Computed properties of Cd5Cu (Cmmm)

Cd5Cu was modelled from Ag5Cu (P4/mmm) by replacing Ag by Cd, then relaxing it anew from a structure of space group Cmmm.

The geometry is from r2SCAN (VASP, 500 eV cutoff) under symmetry constraints. Values from PBEsol (VASP) and the machine-learned potential PET-OMAD-S follow a separate relaxation.

Computing times, on virtual CPUs of a shared Intel Xeon server
Method | k-points | One run
r2SCAN (VASP) | 10×10×10 | not given
r2SCAN (GPAW) | 10×10×10 | 8.1 min on 8 CPUs
PBEsol (VASP) | 10×10×10 | not given
SCAN+rVV10 (VASP) | 10×10×10 | not given
PET-OMAD-S | n/a | under 1 s on 1 CPU
One run is the wall time to compute the 6-atom cell from scratch, at fixed geometry with those k-points, plus any analysis of its bands, orbitals and charges, which differs between methods.

The density of states is a broadened average over interpolated bands, and can be 20% or more from the value at the Fermi level itself. A review of the runs doubts the density of states from r2SCAN (VASP), PBEsol (VASP) and SCAN+rVV10 (VASP), as the k-mesh, or the interpolation on it, may be too coarse.

The crystal is orthorhombic (Cmmm). Its primitive cell in JSON:
{"lattice_angstrom": [[2.1452, -6.3472, 0.0], [2.1452, 6.3472, 0.0], [0.0, 0.0, 4.3189]], "species": ["Cu", "Cd", "Cd", "Cd", "Cd", "Cd"], "fractional": [[0.0, 0.0, 0.0], [0.5, 0.5, 0.5], [0.6595, 0.3405, 0.0], [0.3405, 0.6595, 0.0], [0.8406, 0.1594, 0.5], [0.1594, 0.8406, 0.5]]}

At 0 K, PET-OMAD-S finds a vibration that is very soft or unstable. In r2SCAN another structure, of space group Pmmm, lies 38 meV/atom lower.

Method | Formation energy (eV/atom) | Volume per atom (Å³) | Bulk modulus (GPa) | Density of states at E_F (states/eV per atom)
r2SCAN | 0.088 | 19.60 | n/a | 0.34
PBEsol | 0.075 | 18.99 | n/a | 0.35
PET-OMAD-S | 0.043 | 18.74 | 69 | n/a

It has no band gap in r2SCAN.